Magnetic moments of MnTa2O6 (P42/mnm)

The starting structure is Materials Project mp-753736.

Method
VASP relaxed the atoms and the lattice in PBE+U, with PBE PAW potentials (O, Mn_pv, Ta_pv), a 520 eV cutoff, Gaussian smearing of 0.05 eV, U = 3.9 eV on Mn d and 5×5×3 k-points along the computed cell's own vectors. r2SCAN was run once at that geometry, with no U, from the same starting spins. The spins are collinear and spin–orbit coupling is left out, so no moment has an orbital part. An atom's moment is the part within a sphere round it, so the atoms' moments needn't add up to the cell's. In a test, such moments on V to Ni lay typically 0.2 to 0.4 μB from measured ordered moments. In a test, a search of spin orders like the one below ended with antiparallel spins for three in four known antiferromagnets, and with parallel ones for seven in eight ferromagnets.

Computing times, on virtual CPUs of a shared server
Method | k-points | Work | Runs | Total CPU time
PBE+U (VASP) | 5×5×3 | 1 cell of 18 atoms, relaxed | 3 | 13 min
r2SCAN (VASP) | 5×5×3 | 1 cell of 18 atoms, fixed geometry | 1 | 15 min
A total includes any relaxation, mostly from another method's geometry, and further runs for band edges, spin states, other properties or references, whose cells and meshes can differ.

The PBE+U formation energy is against the pure elements, each relaxed by the same method but with no U on Mn. It includes the fitted corrections of Wang et al. (2021) that the Materials Project uses: −0.687 eV for each O and −1.668 eV for each Mn. In a test on known compounds, such values lay typically 0.05 eV per atom from measured enthalpies, and over 0.18 in one case of ten. It doesn't show whether the crystal is stable against other compounds.

Results
Property | Method and value
Net spin moment of the 18-atom cell | PBE+U gives 10.00 μB, r2SCAN gives 10.00 μB
Formation energy | PBE+U gives −3.099 eV/atom
Volume | PBE+U gives 12.19 Å³ per atom

In PBE+U the state given has parallel spins, and a gap at the computed k-points. Its spins started with sizes of 5 μB on Mn. The crystal was first relaxed from a start with parallel spins, and one other pattern of signs was then tried at that geometry. The first state is the one given. The other had antiparallel spins that cancel, and lay within 1 meV per atom of Mn of it, above or below. So small a difference leaves the true order open. The relaxation kept the symmetry of the atoms and their starting spins. Any distortions of under 0.02 Å were then averaged out.

Structure
The crystal is tetragonal, P42/mnm (No. 136), with a = 4.835 Å, c = 9.383 Å. These and the sites are of the conventional cell, and the computed one has 18 atoms.

Element | Site | Position | Spin moment in PBE+U (μB) | Spin moment in r2SCAN (μB)
O | 4g | 0.1841, 0.8159, 0 | 0.01 | 0.02
O | 8j | 0.2925, 0.2925, 0.1827 | 0.02 | 0.02
Mn | 2b | 0, 0, 1/2 | 4.61 | 4.52
Ta | 4e | 0, 0, 0.1679 | 0.04 | 0.06